Relaxed structures: SnGeO4

The amount of Sb in SnGeO4 was varied, by putting it in place of one Ge atom in cells of 36 and 24 atoms. In each cell the atoms and the lattice relaxed.

SnGeO4 (I41md), relaxed in r2SCAN+D3(BJ)-ATM+SOC:
{"group": "I4_1md", "cell": {"a": 6.492, "c": 6.068}, "sites": [["Ge", "4a", 0, 0, 0.7524], ["O", "8b", 0, 0.3053, 0.7667], ["O", "8b", 0, 0.3097, 0.2323], ["Sn", "4a", 0, 0, 0.2495]]}

Sb substituting for Ge in SnGeO4 (I41md), 16.7% Sb, relaxed in r2SCAN:
36
Lattice="-4.6365 -4.6365 0 -4.6469 4.6469 0 0.0052 -4.6417 -9.2453" pbc="T T T"
Ge -6.96 -2.313 -9.238
Sn -2.318 -2.318 -9.24
O -3.727 -5.546 -9.113
O -5.546 -3.727 -9.113
O -7.843 -3.196 -7.822
O -6.077 -1.43 -7.822
Sn -4.642 0.005 -7.795
Ge -4.637 -4.637 -7.668
O -6.045 -6.045 -7.616
O -3.228 -3.228 -7.616
O -3.751 -5.522 -6.255
O -5.522 -3.751 -6.255
O -0.93 -3.707 -6.168
Sn -6.96 -2.313 -6.205
Ge -2.318 -2.318 -6.177
O -3.707 -0.93 -6.168
O -3.19 -3.19 -4.725
O -1.447 -1.447 -4.725
Sn -4.637 -4.637 -4.622
Sb -4.642 0.005 -4.621
O -7.838 -3.191 -4.522
O -6.082 -1.435 -4.522
Sn -2.318 -2.318 -3.061
O -3.743 -0.893 -3.091
O -5.54 0.904 -3.091
O -5.543 -3.73 -2.988
Ge -6.96 -2.313 -3.016
O -8.377 -0.896 -2.988
O -6.075 -1.428 -1.631
O -3.208 1.438 -1.631
Ge -4.637 -4.637 -1.547
Sn -4.642 0.005 -1.456
O -3.222 -3.222 -1.434
O -1.415 -1.415 -1.434
O -5.524 -3.749 -0.142
O -8.396 -0.877 -0.142

Sb substituting for Ge in SnGeO4 (I41md), 16.7% Sb, relaxed in PBEsol:
36
Lattice="-4.6489 -4.6489 0 -4.6604 4.6604 0 0.0058 -4.6546 -9.2807" pbc="T T T"
Ge -6.979 -2.319 -9.276
Sn -2.324 -2.324 -9.273
O -3.738 -5.56 -9.149
O -5.56 -3.738 -9.149
O -7.864 -3.203 -7.851
O -6.094 -1.434 -7.851
Sn -4.655 0.006 -7.825
Ge -4.649 -4.649 -7.699
O -6.063 -6.063 -7.645
O -3.235 -3.235 -7.645
O -3.762 -5.536 -6.277
O -5.536 -3.762 -6.277
O -0.93 -3.719 -6.191
Sn -6.979 -2.319 -6.229
Ge -2.324 -2.324 -6.2
O -3.719 -0.93 -6.191
O -3.197 -3.197 -4.742
O -1.452 -1.452 -4.742
Sn -4.649 -4.649 -4.639
Sb -4.655 0.006 -4.64
O -7.858 -3.198 -4.541
O -6.1 -1.44 -4.541
Sn -2.324 -2.324 -3.074
O -3.755 -0.894 -3.101
O -5.554 0.905 -3.101
O -5.558 -3.74 -3.001
Ge -6.979 -2.319 -3.029
O -8.401 -0.897 -3.001
Ge -4.649 -4.649 -1.556
O -6.093 -1.432 -1.635
O -3.216 1.444 -1.635
Sn -4.655 0.006 -1.461
O -3.23 -3.23 -1.443
O -1.419 -1.419 -1.443
O -5.538 -3.76 -0.141
O -8.42 -0.878 -0.141

Sb substituting for Ge in SnGeO4 (I41md), 16.7% Sb, relaxed in r2SCAN+D3(BJ)-ATM+SOC:
36
Lattice="-4.6266 -4.6266 0 -4.6367 4.6367 0 0.0051 -4.6317 -9.2352" pbc="T T T"
Ge -6.945 -2.308 -9.228
Sn -2.313 -2.313 -9.229
O -3.718 -5.535 -9.104
O -5.535 -3.718 -9.104
O -7.827 -3.19 -7.813
O -6.063 -1.426 -7.813
Sn -4.632 0.005 -7.786
Ge -4.627 -4.627 -7.66
O -6.031 -6.031 -7.609
O -3.222 -3.222 -7.609
O -3.743 -5.51 -6.248
O -5.51 -3.743 -6.248
O -0.929 -3.697 -6.162
Sn -6.945 -2.308 -6.198
Ge -2.313 -2.313 -6.17
O -3.697 -0.929 -6.162
O -3.183 -3.183 -4.72
O -1.443 -1.443 -4.72
Sn -4.627 -4.627 -4.616
Sb -4.632 0.005 -4.616
O -7.822 -3.185 -4.517
O -6.068 -1.432 -4.517
Sn -2.313 -2.313 -3.058
O -3.735 -0.892 -3.087
O -5.528 0.902 -3.087
O -5.532 -3.721 -2.984
Ge -6.945 -2.308 -3.013
O -8.358 -0.895 -2.984
O -6.062 -1.425 -1.629
O -3.202 1.435 -1.629
Ge -4.627 -4.627 -1.546
Sn -4.632 0.005 -1.454
O -3.216 -3.216 -1.433
O -1.411 -1.411 -1.433
O -5.513 -3.74 -0.142
O -8.377 -0.876 -0.142

Sb substituting for Ge in SnGeO4 (I41md), 16.7% Sb, relaxed in HSE06:
36
Lattice="-4.6353 -4.6353 0 -4.6441 4.6441 0 0.0044 -4.6397 -9.2084" pbc="T T T"
Ge -6.957 -2.313 -9.201
Sn -2.318 -2.318 -9.204
O -3.73 -5.54 -9.075
O -5.54 -3.73 -9.075
O -7.838 -3.194 -7.792
O -6.077 -1.432 -7.792
Sn -4.64 0.004 -7.764
O -6.044 -6.044 -7.594
Ge -4.635 -4.635 -7.64
O -3.226 -3.226 -7.594
O -3.753 -5.518 -6.231
O -5.518 -3.753 -6.231
O -0.935 -3.7 -6.157
Sn -6.957 -2.313 -6.179
Ge -2.318 -2.318 -6.158
O -3.7 -0.935 -6.157
O -3.188 -3.188 -4.706
O -1.447 -1.447 -4.706
Sn -4.635 -4.635 -4.603
Sb -4.64 0.004 -4.603
O -7.832 -3.188 -4.501
O -6.083 -1.438 -4.501
O -3.74 -0.895 -3.068
O -5.539 0.904 -3.068
O -5.536 -3.735 -2.972
Ge -6.957 -2.313 -3.004
Sn -2.318 -2.318 -3.048
O -8.379 -0.891 -2.972
O -6.074 -1.43 -1.622
O -3.205 1.439 -1.622
Ge -4.635 -4.635 -1.541
O -3.217 -3.217 -1.423
O -1.418 -1.418 -1.423
Sn -4.64 0.004 -1.449
O -5.521 -3.75 -0.143
O -8.394 -0.877 -0.143

Sb substituting for Ge in SnGeO4 (I41md), 25% Sb, relaxed in r2SCAN:
24
Lattice="0 0 6.208 4.6706 -4.6706 0 4.6538 4.6538 0" pbc="T T T"
Sn 2.335 -2.335 0.015
O 5.574 -0.92 0.099
O 3.751 0.903 0.099
Ge 2.327 2.327 0.052
Sn 0 0 1.549
O 1.438 1.438 1.452
O 3.215 3.215 1.452
O 3.25 -1.421 1.643
Ge 4.662 -0.008 1.571
O 6.075 1.404 1.643
O 5.551 -0.898 3.009
O 3.773 0.881 3.009
O 3.722 -3.722 3.117
Ge 2.335 -2.335 3.094
O 0.949 -0.949 3.117
Sn 2.327 2.327 3.08
O 3.209 -1.461 4.554
O 6.115 1.444 4.554
Sb 0 0 4.653
Sn 4.662 -0.008 4.659
O 1.446 1.446 4.759
O 3.208 3.208 4.759
O 3.763 -3.763 6.173
O 0.908 -0.908 6.173

Sb substituting for Ge in SnGeO4 (I41md), 25% Sb, relaxed in PBEsol:
24
Lattice="0 0 6.2308 4.6841 -4.6841 0 4.6657 4.6657 0" pbc="T T T"
Sn 2.342 -2.342 0.015
O 5.588 -0.923 0.098
O 3.761 0.904 0.098
Ge 2.333 2.333 0.05
O 1.443 1.443 1.459
O 3.223 3.223 1.459
O 3.257 -1.427 1.649
Sn 0 0 1.555
Ge 4.675 -0.009 1.575
O 6.093 1.409 1.649
O 5.566 -0.9 3.022
O 3.784 0.881 3.022
O 3.735 -3.735 3.13
Ge 2.342 -2.342 3.106
O 0.949 -0.949 3.13
Sn 2.333 2.333 3.09
O 3.217 -1.467 4.573
O 6.133 1.449 4.573
Sb 0 0 4.669
Sn 4.675 -0.009 4.677
O 1.451 1.451 4.774
O 3.215 3.215 4.774
O 3.775 -3.775 6.197
O 0.909 -0.909 6.197

Sb substituting for Ge in SnGeO4 (I41md), 25% Sb, relaxed in r2SCAN+D3(BJ)-ATM+SOC:
24
Lattice="0 0 6.2005 4.6605 -4.6605 0 4.6441 4.6441 0" pbc="T T T"
Sn 2.33 -2.33 0.015
O 5.563 -0.919 0.099
O 3.742 0.903 0.099
Ge 2.322 2.322 0.052
Sn 0 0 1.548
O 1.435 1.435 1.451
O 3.209 3.209 1.451
O 3.244 -1.417 1.64
Ge 4.652 -0.008 1.569
O 6.061 1.4 1.64
O 5.54 -0.896 3.006
O 3.765 0.879 3.006
O 3.712 -3.712 3.113
Ge 2.33 -2.33 3.09
O 0.949 -0.949 3.113
Sn 2.322 2.322 3.076
O 3.203 -1.457 4.549
O 6.102 1.441 4.549
Sb 0 0 4.647
Sn 4.652 -0.008 4.654
O 1.443 1.443 4.754
O 3.202 3.202 4.754
O 3.754 -3.754 6.166
O 0.906 -0.906 6.166

Sb substituting for Ge in SnGeO4 (I41md), 25% Sb, relaxed in HSE06:
24
Lattice="0 0 6.1845 4.6672 -4.6672 0 4.6514 4.6514 0" pbc="T T T"
Sn 2.334 -2.334 0.015
O 5.567 -0.916 0.099
O 3.752 0.9 0.099
Ge 2.326 2.326 0.051
O 1.44 1.44 1.447
O 3.212 3.212 1.447
Sn 0 0 1.545
O 3.248 -1.42 1.635
Ge 4.659 -0.008 1.564
O 6.071 1.404 1.635
O 5.547 -0.895 2.999
O 3.772 0.88 2.999
O 3.716 -3.716 3.1
Ge 2.334 -2.334 3.08
O 0.951 -0.951 3.1
Sn 2.326 2.326 3.069
O 3.207 -1.46 4.538
O 6.111 1.444 4.538
Sb 0 0 4.636
Sn 4.659 -0.008 4.641
O 1.448 1.448 4.743
O 3.204 3.204 4.743
O 3.76 -3.76 6.154
O 0.908 -0.908 6.154
